Relaxed structures: RuPtP

Films of RuPtP with (110) faces were cut to different thicknesses. Each has the bulk's composition, and bare surfaces. The in-plane lattice was held at the bulk's, and all atoms relaxed.

RuPtP (F-43m), relaxed in r2SCAN+SOC:
{"group": "F-43m", "cell": {"a": 5.568}, "sites": [["P", "4c", 0.25, 0.25, 0.25], ["Pt", "4b", 0, 0, 0.5], ["Ru", "4a", 0, 0, 0]]}

The (110) surface of RuPtP (F-43m), 3.9 Å film, relaxed in r2SCAN:
6
Lattice="5.5707 0 0 0 3.9391 0 0 0 14.9616" pbc="T T F"
P 4.161 0 6.524
Pt 5.565 1.97 6.499
Ru 2.808 1.97 6.602
Ru 0.023 0 8.359
P 1.375 1.97 8.438
Pt 2.78 0 8.463

The (110) surface of RuPtP (F-43m), 3.9 Å film, relaxed in PBEsol:
6
Lattice="5.5488 0 0 0 3.9236 0 0 0 14.9616" pbc="T T F"
P 4.145 0 6.516
Pt 5.544 1.962 6.502
Ru 2.795 1.962 6.607
Ru 0.021 0 8.355
P 1.371 1.962 8.446
Pt 2.77 0 8.46

The (110) surface of RuPtP (F-43m), 3.9 Å film, relaxed in r2SCAN+SOC:
6
Lattice="5.5684 0 0 0 3.9374 0 0 0 14.9616" pbc="T T F"
P 4.158 0 6.519
Pt 5.562 1.969 6.499
Ru 2.809 1.969 6.608
Ru 0.025 0 8.354
P 1.374 1.969 8.443
Pt 2.778 0 8.463

The (110) surface of RuPtP (F-43m), 7.8 Å film, relaxed in r2SCAN:
12
Lattice="5.5707 0 0 0 3.9391 0 0 0 18.8847" pbc="T T F"
P 4.131 0 6.499
Pt 5.495 1.97 6.519
Ru 2.724 1.97 6.587
Ru 0.072 0 8.434
Pt 2.862 0 8.495
P 1.428 1.97 8.458
P 4.213 0 10.427
Pt 0.077 1.97 10.389
Ru 2.857 1.97 10.451
Ru 5.509 0 12.298
Pt 2.71 0 12.365
P 1.346 1.97 12.386

The (110) surface of RuPtP (F-43m), 7.8 Å film, relaxed in PBEsol:
12
Lattice="5.5488 0 0 0 3.9236 0 0 0 18.8847" pbc="T T F"
P 4.116 0 6.504
Pt 5.483 1.962 6.526
Ru 2.72 1.962 6.597
Ru 0.064 0 8.435
Pt 2.845 0 8.5
P 1.419 1.962 8.462
P 4.193 0 10.423
Pt 0.07 1.962 10.384
Ru 2.839 1.962 10.45
Ru 5.495 0 12.288
Pt 2.708 0 12.359
P 1.342 1.962 12.381

The (110) surface of RuPtP (F-43m), 7.8 Å film, relaxed in r2SCAN+SOC:
12
Lattice="5.5684 0 0 0 3.9374 0 0 0 18.8847" pbc="T T F"
P 4.132 0 6.499
Pt 5.496 1.969 6.519
Ru 2.726 1.969 6.589
Ru 0.068 0 8.435
Pt 2.858 0 8.495
P 1.425 1.969 8.458
P 4.209 0 10.426
Pt 0.073 1.969 10.39
Ru 2.852 1.969 10.45
Ru 5.511 0 12.296
Pt 2.712 0 12.365
P 1.348 1.969 12.386

The (110) surface of RuPtP (F-43m), 11.8 Å film, relaxed in r2SCAN:
18
Lattice="5.5707 0 0 0 3.9391 0 0 0 22.8079" pbc="T T F"
P 4.119 0 6.495
Pt 5.471 1.97 6.505
Ru 2.698 1.97 6.575
Ru 0.071 0 8.432
Pt 2.854 0 8.484
P 1.407 1.97 8.455
P 4.218 0 10.425
Pt 0.026 1.97 10.412
Ru 2.81 1.97 10.426
Ru 0.025 0 12.382
Pt 2.812 0 12.396
P 1.432 1.97 12.383
Pt 0.069 1.97 14.324
P 4.193 0 14.353
Ru 2.857 1.97 14.376
Ru 5.483 0 16.232
Pt 2.686 0 16.303
P 1.334 1.97 16.313

The (110) surface of RuPtP (F-43m), 11.8 Å film, relaxed in PBEsol:
18
Lattice="5.5488 0 0 0 3.9236 0 0 0 22.8079" pbc="T T F"
P 4.106 0 6.507
Pt 5.459 1.962 6.52
Ru 2.694 1.962 6.592
Ru 0.068 0 8.44
Pt 2.842 0 8.495
P 1.4 1.962 8.469
P 4.198 0 10.429
Pt 0.022 1.962 10.416
Ru 2.795 1.962 10.429
Ru 0.02 0 12.379
Pt 2.796 0 12.392
P 1.423 1.962 12.379
P 4.174 0 14.339
Pt 0.067 1.962 14.313
Ru 2.842 1.962 14.368
Ru 5.469 0 16.216
Pt 2.685 0 16.288
P 1.331 1.962 16.301

The (110) surface of RuPtP (F-43m), 11.8 Å film, relaxed in r2SCAN+SOC:
18
Lattice="5.5684 0 0 0 3.9374 0 0 0 22.8079" pbc="T T F"
P 4.121 0 6.496
Pt 5.474 1.969 6.505
Ru 2.7 1.969 6.578
Ru 0.069 0 8.432
Pt 2.851 0 8.484
P 1.406 1.969 8.458
P 4.213 0 10.425
Pt 0.024 1.969 10.411
Ru 2.807 1.969 10.426
Ru 0.023 0 12.381
Pt 2.808 0 12.397
P 1.429 1.969 12.383
P 4.191 0 14.35
Pt 0.067 1.969 14.324
Ru 2.853 1.969 14.376
Ru 5.484 0 16.23
Pt 2.689 0 16.302
P 1.337 1.969 16.312

The (110) surface of RuPtP (F-43m), 15.7 Å film, relaxed in r2SCAN:
24
Lattice="5.5707 0 0 0 3.9391 0 0 0 26.7311" pbc="T T F"
P 4.11 0 6.482
Pt 5.468 1.97 6.502
Ru 2.699 1.97 6.569
Ru 0.058 0 8.423
P 1.399 1.97 8.444
Pt 2.842 0 8.472
P 4.205 0 10.414
Pt 0.019 1.97 10.401
Ru 2.804 1.97 10.416
Ru 0.021 0 12.374
Pt 2.808 0 12.387
P 1.42 1.97 12.38
Pt 0.023 1.97 14.345
P 4.206 0 14.351
Ru 2.806 1.97 14.357
Ru 0.019 0 16.315
Pt 2.804 0 16.33
P 1.42 1.97 16.317
P 4.185 0 18.287
Pt 0.056 1.97 18.259
Ru 2.844 1.97 18.309
Pt 2.683 0 20.229
Ru 5.484 0 20.162
P 1.324 1.97 20.249

The (110) surface of RuPtP (F-43m), 15.7 Å film, relaxed in PBEsol:
24
Lattice="5.5488 0 0 0 3.9236 0 0 0 26.7311" pbc="T T F"
P 4.097 0 6.504
Pt 5.454 1.962 6.524
Ru 2.693 1.962 6.594
Ru 0.057 0 8.44
Pt 2.831 0 8.492
P 1.392 1.962 8.466
P 4.187 0 10.427
Pt 0.015 1.962 10.414
Ru 2.789 1.962 10.428
Ru 0.021 0 12.379
Pt 2.796 0 12.389
P 1.413 1.962 12.385
P 4.187 0 14.346
Pt 0.022 1.962 14.342
Ru 2.795 1.962 14.352
Ru 0.014 0 16.303
Pt 2.789 0 16.318
P 1.413 1.962 16.304
Pt 0.057 1.962 18.239
P 4.166 0 18.265
Ru 2.832 1.962 18.291
Ru 5.467 0 20.137
Pt 2.679 0 20.207
P 1.323 1.962 20.227

The (110) surface of RuPtP (F-43m), 15.7 Å film, relaxed in r2SCAN+SOC:
24
Lattice="5.5684 0 0 0 3.9374 0 0 0 26.7311" pbc="T T F"
P 4.114 0 6.486
Pt 5.469 1.969 6.503
Ru 2.7 1.969 6.573
Ru 0.058 0 8.424
P 1.399 1.969 8.448
Pt 2.841 0 8.473
P 4.202 0 10.417
Pt 0.017 1.969 10.402
Ru 2.801 1.969 10.416
Ru 0.019 0 12.375
Pt 2.805 0 12.386
P 1.417 1.969 12.381
P 4.202 0 14.35
Pt 0.02 1.969 14.345
Ru 2.803 1.969 14.356
Ru 0.017 0 16.315
Pt 2.802 0 16.329
P 1.417 1.969 16.314
P 4.183 0 18.283
Pt 0.057 1.969 18.258
Ru 2.842 1.969 18.307
Pt 2.685 0 20.228
Ru 5.484 0 20.159
P 1.33 1.969 20.245
